Ge3Sn2SiN8 (R-3m)

Ge3Sn2SiN8 was built from Ge3Si3N8 (R-3m; itself made from Ge3N4 by substitution) by replacing 66.7% of the Si by Sn in an ordered pattern.

How was it computed?
We optimised the atoms and lattice with plane-wave PBE in our DFT code, keeping the symmetry. For comparison we relaxed it with the machine-learned potential PET-OMAD-S and PBEsol (VASP).

Computing times, on virtual CPUs of a shared Intel Xeon (Granite Rapids) server
Method | k-points | One run
PBE (our DFT code) | 6×6×6 | 53 s on 1 CPU
PBEsol (VASP) | 6×6×6 | not given
PET-OMAD-S | n/a | under 1 s on 1 CPU
One run is the wall time to compute the 14-atom cell from scratch, at fixed geometry with those k-points, plus any analysis of its bands, orbitals and charges, which differs between methods.

Where are the atoms?
data_Ge3Sn2SiN8
_symmetry_space_group_name_H-M 'R-3m'
_symmetry_Int_Tables_number 166
_cell_length_a 6.032
_cell_length_b 6.032
_cell_length_c 14.706
_cell_angle_alpha 90
_cell_angle_beta 90
_cell_angle_gamma 120
loop_
_atom_site_label
_atom_site_fract_x
_atom_site_fract_y
_atom_site_fract_z
N1 0.189 0.378 0.0825
N2 0 0 0.2655
Si1 0 0 0.5
Sn1 0 0 0.1259
Ge1 0 0.5 0

What is known of its stability?
At 0 K, PBE finds no imaginary vibration at the zone centre. In PBE it is unstable against its elements.

What does the calculation predict?
Property | PBE | PET-OMAD-S | PBEsol
Band gap (eV) | 1.47 | n/a | 1.63
Formation energy (eV/atom) | 0.026 | −0.219 | −0.209
Volume per atom (Å³) | 11.03 | 10.70 | 10.85
Mean static permittivity | 16.9 | n/a | n/a
Bulk modulus (GPa) | 201 | 214 | n/a

In PBE the gap is direct; the valence edge is mainly N p; the conduction edge is mainly N s and Sn s.